Trigonal Ni3CoN from first principles

Ni3CoN was built from Fe3CoN (R3m; itself made from Fe4N by substitution) by replacing Fe by Ni.

PBE: plane-wave DFT (VASP), gave the structure
PET-OMat-S: machine-learned potential, relaxed for itself

Computing times, on virtual CPUs of a shared server
Method | k-points | One run
PBE (VASP) | 10×10×10 | 3 min on 2 CPUs
PET-OMat-S | n/a | under 1 s on 1 CPU
One run is the wall time to compute the 5-atom cell from scratch, at fixed geometry with those k-points, plus any analysis of its bands, orbitals and charges, which differs between methods.

A machine-learned potential finds that this structure, once disturbed, distorts and gains at least 127 meV per atom. The density of states is a broadened average over interpolated bands, and can be 20% or more from the value at the Fermi level itself. Bulk Ni3CoN was computed with parallel spins. At its relaxed geometry under PBE, the lower of two antiparallel starts ends within 15 meV per magnetic atom, so the true order is left open.

The crystal is trigonal (R3m). Its primitive cell in fractional coordinates:
a, b, c = 3.767, 3.767, 3.767 Å; α, β, γ = 90.58°, 90.58°, 90.58°
N 0.9989 0.9989 0.9989
Ni 0.2688 0.2688 0.7297
Ni 0.7297 0.2688 0.2688
Ni 0.2688 0.7297 0.2688
Co 0.7338 0.7338 0.7338

Property | Method and value
Formation energy (eV/atom) | PBE gives 0.237, PET-OMat-S gives 0.216
Spin moment per atom (μB) | PBE gives 0.08
Volume per atom (Å³) | PBE gives 10.69, PET-OMat-S gives 10.65
Density of states at E_F (states/eV per atom) | PBE gives 1.10

It has no band gap in PBE, and the states at the Fermi level are mainly Ni d and Co d.

At 0 K, PET-OMat-S finds it unstable against strain. In PBE it is unstable against its elements.